Relaxed structures: BaTiTe3

In BaTiTe3, a fraction x of the Ba atoms was replaced by Sr. Every composition used one cell of 10 atoms with 2 of these sites, and the atoms and the lattice relaxed.

BaSrTi2Te6 (P-6m2), unstable to distortion according to a learned potential, relaxed in r2SCAN (VASP):
{"group": "P-6m2", "cell": {"a": 7.645, "c": 6.333}, "sites": [["Ba", "1c", "1/3", "2/3", 0], ["Sr", "1b", 0, 0, 0.5], ["Te", "3j", 0.3217, 0.1609, 0], ["Te", "3k", 0.0098, 0.5049, 0.5], ["Ti", "2i", "2/3", "1/3", 0.2494]]}

BaSrTi2Te6 (P-6m2), unstable to distortion according to a learned potential, relaxed in PBE (GPAW):
{"group": "P-6m2", "cell": {"a": 7.626, "c": 6.294}, "sites": [["Ba", "1c", "1/3", "2/3", 0], ["Sr", "1b", 0, 0, 0.5], ["Te", "3j", 0.3182, 0.1591, 0], ["Te", "3k", 0.013, 0.5065, 0.5], ["Ti", "2i", "2/3", "1/3", 0.2493]]}

SrTiTe3 (P63/mmc), unstable to distortion according to a learned potential, relaxed in r2SCAN (VASP):
{"group": "P6_3/mmc", "cell": {"a": 7.604, "c": 6.283}, "sites": [["Sr", "2d", "1/3", "2/3", 0.75], ["Te", "6h", 0.1733, 0.3467, 0.25], ["Ti", "2a", 0, 0, 0]]}
